Relaxed structures: HfTiO4

Hydrostatic pressure was applied to HfTiO4. The atoms and the lattice relaxed at each pressure.

HfTiO4 (P-4m2), at 3 GPa, relaxed in r2SCAN (VASP):
{"group": "P-4m2", "cell": {"a": 3.464, "c": 5.116}, "sites": [["Hf", "1a", 0, 0, 0], ["O", "2g", 0, 0.5, 0.1941], ["O", "2g", 0, 0.5, 0.6756], ["Ti", "1c", 0.5, 0.5, 0.5]]}

HfTiO4 (P-4m2), at 3 GPa, relaxed in PBE (VASP):
{"group": "P-4m2", "cell": {"a": 3.488, "c": 5.177}, "sites": [["Hf", "1a", 0, 0, 0], ["O", "2g", 0, 0.5, 0.1919], ["O", "2g", 0, 0.5, 0.6726], ["Ti", "1c", 0.5, 0.5, 0.5]]}

HfTiO4 (P-4m2), at 6 GPa, relaxed in r2SCAN (VASP):
{"group": "P-4m2", "cell": {"a": 3.452, "c": 5.078}, "sites": [["Hf", "1a", 0, 0, 0], ["O", "2g", 0, 0.5, 0.1968], ["O", "2g", 0, 0.5, 0.6782], ["Ti", "1c", 0.5, 0.5, 0.5]]}

HfTiO4 (P-4m2), at 6 GPa, relaxed in PBE (VASP):
{"group": "P-4m2", "cell": {"a": 3.475, "c": 5.129}, "sites": [["Hf", "1a", 0, 0, 0], ["O", "2g", 0, 0.5, 0.1952], ["O", "2g", 0, 0.5, 0.6758], ["Ti", "1c", 0.5, 0.5, 0.5]]}

HfTiO4 (P-4m2), at 12 GPa, relaxed in r2SCAN (VASP):
{"group": "P-4m2", "cell": {"a": 3.43, "c": 5.012}, "sites": [["Hf", "1a", 0, 0, 0], ["O", "2g", 0, 0.5, 0.2018], ["O", "2g", 0, 0.5, 0.6829], ["Ti", "1c", 0.5, 0.5, 0.5]]}

HfTiO4 (P-4m2), at 12 GPa, relaxed in PBE (VASP):
{"group": "P-4m2", "cell": {"a": 3.451, "c": 5.053}, "sites": [["Hf", "1a", 0, 0, 0], ["O", "2g", 0, 0.5, 0.2008], ["O", "2g", 0, 0.5, 0.6811], ["Ti", "1c", 0.5, 0.5, 0.5]]}

HfTiO4 (P-4m2), at 12 GPa, relaxed in PBEsol (Quantum ESPRESSO):
{"group": "P-4m2", "cell": {"a": 3.424, "c": 4.982}, "sites": [["Hf", "1a", 0, 0, 0], ["O", "2g", 0, 0.5, 0.2068], ["O", "2g", 0, 0.5, 0.6852], ["Ti", "1c", 0.5, 0.5, 0.5]]}
